Monoclinic Cd2Cu8S8TeSe from first principles

This crystal was built from CdZn4S4Te (R3m; itself made from ZnS by substitution) by replacing 50% of the Te by Se in an ordered pattern, then replacing Zn by Cu.

PBEsol: plane-wave DFT (VASP), gave the structure
SevenNet-0: machine-learned potential, relaxed for itself

Computing times, on virtual CPUs of a shared server
Method | k-points | One run
PBEsol (VASP) | 8×5×2 | 3.6 min on 12 CPUs
SevenNet-0 | n/a | under 1 s on 1 CPU
One run is the wall time to compute the 20-atom cell from scratch, at fixed geometry with those k-points, plus any analysis of its bands, orbitals and charges, which differs between methods.

The density of states is a broadened average over interpolated bands, and can be 20% or more from the value at the Fermi level itself. The formation energy's elemental references include the S8 molecule.

Method | Formation energy (eV/atom) | Volume per atom (Å³) | Bulk modulus (GPa) | Density of states within 0.4 eV of E_F (states/eV per atom)
PBEsol | −0.221 | 19.11 | n/a | 0.66
SevenNet-0 | −0.207 | 20.10 | 70 | n/a

It has no band gap in PBEsol, and the states at the Fermi level are mainly Cu d and S p.

At 0 K, SevenNet-0 finds a vibration that is very soft or unstable.

The crystal is monoclinic (Pm). Its primitive cell in POSCAR format:
Cd2Cu8S8TeSe
1.0
0 -3.7296 0
6.4895 0 0.0313
-2.0924 0 15.782
S Cu Cd Se Te
8 8 2 1 1
Direct
0 0.0846 0.2389
0.5 0.5864 0.2416
0.5 0.9911 0.4742
0 0.4901 0.4742
0 0.216 0.6564
0.5 0.7141 0.6598
0 0.9422 0.8382
0.5 0.4343 0.8395
0 0.7406 0.2042
0.5 0.243 0.2047
0.5 0.0323 0.6157
0 0.5363 0.6152
0 0.2587 0.7969
0.5 0.7559 0.8015
0 0.9632 0.9761
0.5 0.5334 0.9754
0 0.1338 0.3965
0.5 0.6347 0.3981
0 0.6807 0.0514
0.5 0.1952 0.0416